Relaxed structures: Cd2SSe

One point defect at a time was put into Cd2SSe: Se vacancy (site 3 of 3); Cd vacancy (site 2 of 6). The perfect cell has 36 atoms. Its lattice was held, and the atoms relaxed.

Cd2SSe (P3m1), relaxed in PBEsol (VASP):
{"group": "P3m1", "cell": {"a": 4.216, "c": 20.648}, "sites": [["Cd", "1a", 0, 0, 0.1651], ["Cd", "1a", 0, 0, 0.4988], ["Cd", "1a", 0, 0, 0.8318], ["Cd", "1b", "1/3", "2/3", 0.0057], ["Cd", "1b", "1/3", "2/3", 0.3391], ["Cd", "1b", "1/3", "2/3", 0.6582], ["S", "1a", 0, 0, 0.0427], ["S", "1a", 0, 0, 0.376], ["S", "1b", "1/3", "2/3", 0.5358], ["Se", "1a", 0, 0, 0.7042], ["Se", "1b", "1/3", "2/3", 0.2111], ["Se", "1b", "1/3", "2/3", 0.8777]]}

A neutral Se vacancy (site 3 of 3) in Cd2SSe (P3m1), 36-atom cell, relaxed in PBEsol (VASP):
{"group": "P31m", "cell": {"a": 7.302, "c": 20.648}, "sites": [["Cd", "1a", 0, 0, 0.0032], ["Cd", "1a", 0, 0, 0.3098], ["Cd", "1a", 0, 0, 0.6604], ["Cd", "2b", "1/3", "2/3", 0.0182], ["Cd", "2b", "1/3", "2/3", 0.3346], ["Cd", "2b", "1/3", "2/3", 0.6537], ["Cd", "3c", 0, 0.2745, 0.1773], ["Cd", "3c", 0, 0.3266, 0.4915], ["Cd", "3c", 0, 0.3416, 0.8344], ["S", "1a", 0, 0, 0.5359], ["S", "2b", "1/3", "2/3", 0.5296], ["S", "3c", 0, 0.3208, 0.367], ["S", "3c", 0, 0.3218, 0.0529], ["Se", "1a", 0, 0, 0.8759], ["Se", "2b", "1/3", "2/3", 0.2065], ["Se", "2b", "1/3", "2/3", 0.8865], ["Se", "3c", 0, 0.3379, 0.7048]]}

A neutral Cd vacancy (site 2 of 6) in Cd2SSe (P3m1), 36-atom cell, spin-polarized, relaxed in PBEsol (VASP):
{"group": "P31m", "cell": {"a": 7.302, "c": 20.648}, "sites": [["Cd", "1a", 0, 0, 0.3373], ["Cd", "1a", 0, 0, 0.6576], ["Cd", "2b", "1/3", "2/3", 0.0078], ["Cd", "2b", "1/3", "2/3", 0.3371], ["Cd", "2b", "1/3", "2/3", 0.6607], ["Cd", "3c", 0, 0.315, 0.8359], ["Cd", "3c", 0, 0.333, 0.158], ["Cd", "3c", 0, 0.3348, 0.4987], ["S", "1a", 0, 0, 0.5354], ["S", "2b", "1/3", "2/3", 0.5376], ["S", "3c", 0, 0.3335, 0.0388], ["S", "3c", 0, 0.3336, 0.3757], ["Se", "1a", 0, 0, 0.2092], ["Se", "1a", 0, 0, 0.8939], ["Se", "2b", "1/3", "2/3", 0.209], ["Se", "2b", "1/3", "2/3", 0.8767], ["Se", "3c", 0, 0.3308, 0.7068]]}
